Relaxed structures: Ba6PtAu2Zn

One point defect at a time was put into Ba6PtAu2Zn: Au vacancy (next to 1 Zn); Pt interstitial. The perfect cell has 30 atoms. Its lattice was held, and the atoms relaxed.

A neutral Au vacancy (next to 1 Zn) in Ba6PtAu2Zn (R3), 30-atom cell, relaxed in r2SCAN:
29
Lattice="-8.1708 0 0 -4.0854 -7.0761 0 0 0 22.0592" pbc="T T T"
Ba -5.151 -4.844 0.1
Ba -1.4 -2.039 0.1
Ba -5.705 -0.194 0.1
Au -8.171 -4.717 1.342
Pt 0 0 2.095
Ba -6.876 -7.038 3.548
Ba -10.828 -4.679 3.548
Ba -6.809 -2.436 3.548
Au 0 0 5.237
Zn -4.085 -2.359 5.904
Ba -9.671 -6.796 7.316
Ba -5.621 -4.977 7.316
Ba -9.221 -2.379 7.316
Au -4.085 -2.359 8.598
Pt -8.171 -4.717 9.095
Ba -7.039 -7.047 10.849
Ba -10.754 -4.532 10.849
Ba -6.719 -2.573 10.849
Zn 0 0 12.606
Au -8.171 -4.717 12.932
Ba -5.386 -4.629 14.667
Ba -1.469 -2.349 14.667
Ba -5.402 -0.098 14.667
Pt -4.085 -2.359 16.45
Ba -2.709 -4.512 18.342
Ba -6.638 -2.474 18.342
Ba -2.908 -0.09 18.342
Au -4.085 -2.359 20.342
Zn -8.171 -4.717 20.704

A neutral Au vacancy (next to 1 Zn) in Ba6PtAu2Zn (R3), 30-atom cell, relaxed in PBEsol:
29
Lattice="-7.9896 0 0 -3.9948 -6.9192 0 0 0 21.4611" pbc="T T T"
Ba -5.018 -4.729 0.077
Ba -1.385 -1.981 0.077
Ba -5.581 -0.209 0.077
Au -7.99 -4.613 1.305
Pt 0 0 2.066
Ba -6.764 -6.88 3.447
Ba -10.566 -4.54 3.447
Ba -6.638 -2.418 3.447
Au 0 0 5.054
Zn -3.995 -2.306 5.727
Ba -9.469 -6.634 7.129
Ba -5.5 -4.884 7.129
Ba -9 -2.321 7.129
Au -3.995 -2.306 8.394
Pt -7.99 -4.613 8.914
Ba -2.568 -4.437 10.575
Ba -6.553 -2.477 10.575
Ba -2.863 -0.005 10.575
Zn 0 0 12.327
Au -7.99 -4.613 12.538
Ba -5.287 -4.516 14.285
Ba -1.435 -2.321 14.285
Ba -5.262 -0.083 14.285
Pt -3.995 -2.306 16.051
Ba -2.642 -4.474 17.825
Ba -6.549 -2.394 17.825
Ba -2.794 -0.051 17.825
Au -3.995 -2.306 19.697
Zn -7.99 -4.613 20.094

A neutral Pt interstitial in Ba6PtAu2Zn (R3), 30-atom cell, relaxed in r2SCAN:
31
Lattice="-8.1708 0 0 -4.0854 -7.0761 0 0 0 22.0592" pbc="T T T"
Ba -5.109 -4.821 0.069
Ba -1.441 -2.014 0.069
Ba -5.706 -0.241 0.069
Au -8.171 -4.717 1.193
Pt 0 0 2.06
Ba -6.897 -6.961 3.603
Ba -10.751 -4.699 3.603
Ba -6.865 -2.492 3.603
Pt -8.171 -4.717 5.322
Au 0 0 5.274
Zn -4.085 -2.359 5.965
Ba -9.605 -6.665 7.302
Ba -5.767 -4.986 7.302
Ba -9.14 -2.501 7.302
Au -4.085 -2.359 8.588
Pt -8.171 -4.717 9.508
Ba -2.804 -4.654 10.838
Ba -6.714 -2.321 10.838
Ba -2.738 -0.101 10.838
Au -8.171 -4.717 12.551
Zn 0 0 13.245
Ba -5.574 -4.433 14.674
Ba -1.545 -2.611 14.674
Ba -5.137 -0.033 14.674
Au 0 0 15.972
Pt -4.085 -2.359 16.538
Ba -2.814 -4.701 18.22
Ba -6.75 -2.288 18.22
Ba -2.692 -0.086 18.22
Au -4.085 -2.359 20.171
Zn -8.171 -4.717 20.607

A neutral Pt interstitial in Ba6PtAu2Zn (R3), 30-atom cell, relaxed in PBEsol:
31
Lattice="-7.9896 0 0 -3.9948 -6.9192 0 0 0 21.4611" pbc="T T T"
Ba -4.974 -4.694 0.044
Ba -1.438 -1.961 0.044
Ba -5.573 -0.265 0.044
Au -7.99 -4.613 1.185
Pt 0 0 2.014
Ba -6.78 -6.83 3.478
Ba -10.514 -4.552 3.478
Ba -6.675 -2.456 3.478
Au 0 0 5.062
Pt -7.99 -4.613 5.171
Zn -3.995 -2.306 5.774
Ba -9.417 -6.515 7.107
Ba -5.629 -4.898 7.107
Ba -8.923 -2.426 7.107
Au -3.995 -2.306 8.386
Pt -7.99 -4.613 9.265
Ba -2.767 -4.55 10.564
Ba -6.551 -2.248 10.564
Ba -2.666 -0.122 10.564
Au -7.99 -4.613 12.219
Zn 0 0 12.879
Ba -5.454 -4.307 14.307
Ba -1.533 -2.569 14.307
Ba -4.998 -0.043 14.307
Au 0 0 15.559
Pt -3.995 -2.306 16.231
Ba -2.701 -4.67 17.732
Ba -6.688 -2.245 17.732
Ba -2.595 -0.005 17.732
Au -3.995 -2.306 19.478
Zn -7.99 -4.613 20.029
